Relaxed structures: In3Ga3N4As2

Biaxial strain was applied to In3Ga3N4As2 in the (10-10) plane. Positive strain is tensile. Indices refer to the conventional cell of the ordered crystal (P3m1). The atoms and the rest of the lattice relaxed, so that the only stress is the imposed one.

In3Ga3N4As2 (P3m1), relaxed in PBE (VASP):
{"group": "P3m1", "cell": {"a": 3.671, "c": 18.157}, "sites": [["As", "1a", 0, 0, 0.9715], ["As", "1c", "2/3", "1/3", 0.7785], ["Ga", "1a", 0, 0, 0.8364], ["Ga", "1c", "2/3", "1/3", 0.0313], ["Ga", "1c", "2/3", "1/3", 0.6395], ["In", "1a", 0, 0, 0.1765], ["In", "1a", 0, 0, 0.4903], ["In", "1c", "2/3", "1/3", 0.3336], ["N", "1a", 0, 0, 0.2967], ["N", "1a", 0, 0, 0.6124], ["N", "1c", "2/3", "1/3", 0.1389], ["N", "1c", "2/3", "1/3", 0.4544]]}

In3Ga3N4As2 (P3m1), -1% biaxial strain in the (10-10) plane, relaxed in PBE (VASP):
{"group": "Cm", "cell": {"a": 6.409, "b": 3.634, "c": 17.975, "beta": 90.0}, "sites": [["As", "2a", 0.1699, 0.5, 0.7783], ["As", "2a", 0.4983, 0.5, 0.9714], ["Ga", "2a", 0.0003, 0, 0.836], ["Ga", "2a", 0.164, 0.5, 0.6393], ["Ga", "2a", 0.1679, 0.5, 0.0309], ["In", "2a", 0.1672, 0.5, 0.3335], ["In", "2a", 0.4992, 0.5, 0.1763], ["In", "2a", 0.4993, 0.5, 0.4902], ["N", "2a", 0.1682, 0.5, 0.1392], ["N", "2a", 0.1683, 0.5, 0.455], ["N", "2a", 0.4982, 0.5, 0.2972], ["N", "2a", 0.4991, 0.5, 0.6128]]}

In3Ga3N4As2 (P3m1), -0.5% biaxial strain in the (10-10) plane, relaxed in PBE (VASP):
{"group": "Cm", "cell": {"a": 6.384, "b": 3.653, "c": 18.066, "beta": 90.0}, "sites": [["As", "2a", 0.1682, 0.5, 0.7784], ["As", "2a", 0.4991, 0.5, 0.9715], ["Ga", "2a", 0, 0, 0.8362], ["Ga", "2a", 0.1653, 0.5, 0.6394], ["Ga", "2a", 0.1673, 0.5, 0.0311], ["In", "2a", 0.167, 0.5, 0.3335], ["In", "2a", 0.4996, 0.5, 0.1764], ["In", "2a", 0.4997, 0.5, 0.4903], ["N", "2a", 0.1674, 0.5, 0.139], ["N", "2a", 0.1675, 0.5, 0.4547], ["N", "2a", 0.4992, 0.5, 0.297], ["N", "2a", 0.4995, 0.5, 0.6126]]}

In3Ga3N4As2 (P3m1), +0.5% biaxial strain in the (10-10) plane, relaxed in PBE (VASP):
{"group": "Cm", "cell": {"a": 6.334, "b": 3.69, "c": 18.248, "beta": 90.01}, "sites": [["As", "2a", 0.3349, 0, 0.7785], ["As", "2a", 0.4991, 0.5, 0.9716], ["Ga", "2a", 0.3321, 0, 0.6395], ["Ga", "2a", 0.334, 0, 0.0314], ["Ga", "2a", 0.5, 0.5, 0.8366], ["In", "2a", 0.3336, 0, 0.3337], ["In", "2a", 0.4996, 0.5, 0.1767], ["In", "2a", 0.4997, 0.5, 0.4904], ["N", "2a", 0.3341, 0, 0.1387], ["N", "2a", 0.3342, 0, 0.4542], ["N", "2a", 0.4991, 0.5, 0.2965], ["N", "2a", 0.4996, 0.5, 0.6122]]}

In3Ga3N4As2 (P3m1), +1% biaxial strain in the (10-10) plane, relaxed in PBE (VASP):
{"group": "Cm", "cell": {"a": 6.311, "b": 3.708, "c": 18.339, "beta": 90.01}, "sites": [["As", "2a", 0.3362, 0, 0.7786], ["As", "2a", 0.4982, 0.5, 0.9717], ["Ga", "2a", 0.331, 0, 0.6396], ["Ga", "2a", 0.3346, 0, 0.0316], ["Ga", "2a", 0.4999, 0.5, 0.8368], ["In", "2a", 0.3339, 0, 0.3337], ["In", "2a", 0.4993, 0.5, 0.1768], ["In", "2a", 0.4995, 0.5, 0.4904], ["N", "2a", 0.3348, 0, 0.1385], ["N", "2a", 0.3351, 0, 0.454], ["N", "2a", 0.4983, 0.5, 0.2963], ["N", "2a", 0.4991, 0.5, 0.612]]}

In3Ga3N4As2 (P3m1), +1% biaxial strain in the (10-10) plane, other dimensions held, relaxed in PBE (VASP):
{"group": "Cm", "cell": {"a": 6.359, "b": 3.708, "c": 18.339, "beta": 90.0}, "sites": [["As", "2a", 0.3349, 0, 0.7788], ["As", "2a", 0.499, 0.5, 0.9719], ["Ga", "2a", 0.3318, 0, 0.6395], ["Ga", "2a", 0.3341, 0, 0.0316], ["Ga", "2a", 0.4999, 0.5, 0.8367], ["In", "2a", 0.3337, 0, 0.3336], ["In", "2a", 0.4997, 0.5, 0.1767], ["In", "2a", 0.4998, 0.5, 0.4902], ["N", "2a", 0.3342, 0, 0.1387], ["N", "2a", 0.3343, 0, 0.454], ["N", "2a", 0.4991, 0.5, 0.2964], ["N", "2a", 0.4995, 0.5, 0.6119]]}
